Computed properties of Ba4Sn2As5 (P2/m)

Ba4Sn2As5 was built from Ba4Sn2Bi5 (P2/m) by replacing Bi by As.

Method
Structure relaxed by r2SCAN in our DFT code. Also run on that structure: the hybrid HSE06 (our DFT code). Relaxed separately: PBEsol (our DFT code) and the machine-learned potential PET-OMat-S.

Computing times, on virtual CPUs of a shared Intel Xeon server
Method | k-points | One run
r2SCAN (our DFT code) | 4×7×4 | 2.9 min on 2 CPUs
r2SCAN (VASP) | 4×7×4 | not given
PBEsol (our DFT code) | 4×7×4 | 2.8 min on 1 CPU
HSE06 (our DFT code) | 4×7×4 | 5.6 min on 8 CPUs
HISS (our DFT code) | 4×7×4 | 6.6 min on 8 CPUs
PET-OMat-S | n/a | under 1 s on 1 CPU
One run is the wall time to compute the 11-atom cell from scratch, at fixed geometry with those k-points, plus any analysis of its bands, orbitals and charges, which differs between methods.

The cell's proportions changed by 26% as it relaxed. A machine-learned potential finds that this structure, once disturbed, distorts and gains at least 44 meV per atom. HSE06 tends to make a metal's bands too wide and its moments too large, so a GGA is often nearer to measurement. The density of states is a broadened average over interpolated bands, and can be 20% or more from the value at the Fermi level itself.

Properties
Property | r2SCAN | HSE06 | PBEsol | PET-OMat-S
Formation energy (eV/atom) | −0.855 | n/a | −0.745 | −0.712
Volume per atom (Å³) | 31.88 | n/a | 29.96 | 32.63
Bulk modulus (GPa) | n/a | n/a | n/a | 32
Density of states within 0.4 eV of E_F (states/eV per atom) | 0.47 | 0.39 | 0.48 | n/a

It has no band gap in r2SCAN, and the states at the Fermi level are mainly As p and Sn p. It has none in HSE06 or HISS either.

Stability
At 0 K, PET-OMat-S finds it unstable, with imaginary vibration at the zone centre (down to 33i cm⁻¹).

Structure
The crystal is monoclinic (P2/m). Its primitive cell in POSCAR format:
Ba4Sn2As5
1.0
8.4699 0 0.5812
0 4.6967 0
-0.3044 0 8.7942
Sn Ba As
2 4 5
Direct
0.362 0.5 0.3799
0.638 0.5 0.6201
0.2218 0 0.6617
0.7782 0 0.3383
0.254 0 0.1037
0.746 0 0.8963
0 0.5 0
0.054 0.5 0.3074
0.946 0.5 0.6926
0.4417 0.5 0.8692
0.5583 0.5 0.1308